Relaxed structures: Sr2Pt3AgSb4

In Sr2Pt3AgSb4, one Sr atom in 6 was replaced by K or Ba. All runs used one cell of 30 atoms, in which the atoms and the lattice relaxed.

Sr2Pt3AgSb4 (C222), relaxed in r2SCAN (VASP):
{"group": "C222", "cell": {"a": 6.619, "b": 6.625, "c": 10.891}, "sites": [["Ag", "2b", 0, 0.5, 0], ["Pt", "2a", 0, 0, 0], ["Pt", "4k", 0.25, 0.25, 0.6214], ["Sb", "2c", 0, 0.5, 0.5], ["Sb", "2d", 0, 0, 0.5], ["Sb", "4k", 0.25, 0.25, 0.8634], ["Sr", "4k", 0.25, 0.25, 0.2443]]}

Sr2Pt3AgSb4 (C222), relaxed in PBEsol (VASP):
{"group": "C222", "cell": {"a": 6.555, "b": 6.56, "c": 10.846}, "sites": [["Ag", "2b", 0, 0.5, 0], ["Pt", "2a", 0, 0, 0], ["Pt", "4k", 0.25, 0.25, 0.6235], ["Sb", "2c", 0, 0.5, 0.5], ["Sb", "2d", 0, 0, 0.5], ["Sb", "4k", 0.25, 0.25, 0.8644], ["Sr", "4k", 0.25, 0.25, 0.2441]]}

K substituting for Sr in Sr2Pt3AgSb4 (C222), 1 in 6, relaxed in r2SCAN (VASP):
30
Lattice="4.6871 4.711 0 -9.3884 4.7251 0 0 0 10.8136" pbc="T T T"
Ag -2.377 2.347 0.009
Pt -4.697 4.72 0.008
Ag -7.016 7.093 0.009
Ag -2.353 7.076 0.01
Sb -7.05 4.724 1.468
Sb -2.344 4.717 1.468
Sb 2.341 4.713 1.473
Sr -4.691 2.362 2.642
K -0.002 2.358 2.64
Sr -4.702 7.079 2.642
Pt -7.017 4.689 4.112
Pt 2.341 4.713 4.118
Pt -2.377 4.752 4.112
Sb 0.003 0.006 5.404
Sb 2.333 2.348 5.38
Sb -2.338 2.368 5.38
Sb -4.697 4.72 5.431
Sb -0.008 4.71 5.404
Sb -2.353 7.076 5.425
Pt -4.679 2.356 6.698
Pt -0.002 2.358 6.739
Pt -4.714 7.085 6.698
Sr -7.071 4.739 8.179
Sr -2.322 4.702 8.179
Sr 2.341 4.713 8.176
Sb -4.709 2.397 9.327
Sb -4.684 7.044 9.327
Sb -0.002 2.358 9.385
Pt 0.02 4.809 10.774
Pt -4.726 9.343 10.774

K substituting for Sr in Sr2Pt3AgSb4 (C222), 1 in 6, relaxed in PBEsol (VASP):
30
Lattice="4.6395 4.6607 0 -9.2899 4.6716 0 0 0 10.7935" pbc="T T T"
Ag -2.361 2.316 0.002
Pt -4.647 4.668 0.007
Ag -6.932 7.02 0.002
Ag -2.327 6.998 0.013
Sb -6.981 4.677 1.454
Sb -2.312 4.659 1.454
Sb 2.318 4.663 1.467
Sr -4.644 2.339 2.635
K -0.002 2.332 2.635
Sr -4.649 6.997 2.635
Pt -6.942 4.637 4.075
Pt -2.351 4.699 4.075
Pt 2.318 4.663 4.088
Sb 0.004 0.006 5.395
Sb -2.313 2.342 5.374
Sb 2.31 2.323 5.374
Sb -4.647 4.668 5.419
Sb -0.008 4.658 5.395
Sb -2.327 6.998 5.413
Pt -4.631 2.329 6.71
Pt -4.663 7.007 6.71
Pt -0.002 2.332 6.756
Sr -2.298 4.65 8.166
Sr -6.995 4.686 8.166
Sr 2.318 4.663 8.162
Sb -4.665 2.371 9.315
Sb -4.629 6.965 9.315
Sb -0.002 2.332 9.381
Pt 0.02 4.746 10.758
Pt -4.674 9.251 10.758

Ba substituting for Sr in Sr2Pt3AgSb4 (C222), 1 in 6, relaxed in r2SCAN (VASP):
30
Lattice="4.7075 4.7109 0 -9.4135 4.7094 0 0 0 10.8482" pbc="T T T"
Sb 2.354 4.711 1.448
Sb -7.036 4.69 1.479
Sb -2.377 4.729 1.479
Ba 0 2.355 2.671
Sr -4.709 7.073 2.653
Sr 0.004 7.058 2.653
Pt -7.05 4.698 4.127
Pt -2.363 4.722 4.127
Pt 2.354 4.711 4.12
Sb -2.356 2.357 5.435
Sb -4.706 4.71 5.427
Sb 0 4.715 5.44
Sb -7.057 7.063 5.435
Sb -2.353 7.065 5.428
Sb -4.705 9.416 5.44
Pt -4.709 2.359 6.721
Pt 0 2.355 6.747
Pt -4.704 7.06 6.721
Sr -7.073 4.716 8.195
Sr -2.34 4.703 8.195
Sr 2.354 4.711 8.217
Sb -4.721 2.375 9.353
Sb 0 2.355 9.396
Sb -4.692 7.045 9.353
Ag -2.389 2.378 10.838
Pt -4.706 4.71 10.845
Pt -0.027 4.768 10.821
Ag -7.024 7.042 10.838
Ag -2.353 7.065 10.844
Pt -4.678 9.363 10.821

Ba substituting for Sr in Sr2Pt3AgSb4 (C222), 1 in 6, relaxed in PBEsol (VASP):
30
Lattice="4.657 4.6608 0 -9.3138 4.6606 0 0 0 10.8095" pbc="T T T"
Sb 2.329 4.661 1.437
Sb -6.968 4.646 1.463
Sb -2.346 4.675 1.463
Sr -4.658 6.995 2.641
Sr 0.001 6.987 2.641
Ba 0 2.33 2.669
Pt -6.976 4.65 4.086
Pt -2.338 4.671 4.086
Pt 2.329 4.661 4.078
Sb -2.33 2.331 5.413
Sb -4.657 4.661 5.408
Sb 0 4.664 5.417
Sb -6.984 6.99 5.413
Sb -2.328 6.991 5.408
Sb -4.657 9.318 5.417
Pt -4.657 2.333 6.722
Pt 0 2.33 6.744
Pt -4.657 6.988 6.722
Sr -6.995 4.666 8.168
Sr -2.319 4.655 8.168
Sr 2.329 4.661 8.186
Sb -4.669 2.346 9.331
Sb -4.645 6.975 9.331
Sb 0 2.33 9.369
Ag -2.359 2.349 10.8
Pt -4.657 4.661 10.806
Pt -0.021 4.704 10.789
Ag -6.955 6.972 10.8
Ag -2.328 6.991 10.805
Pt -4.636 9.278 10.789
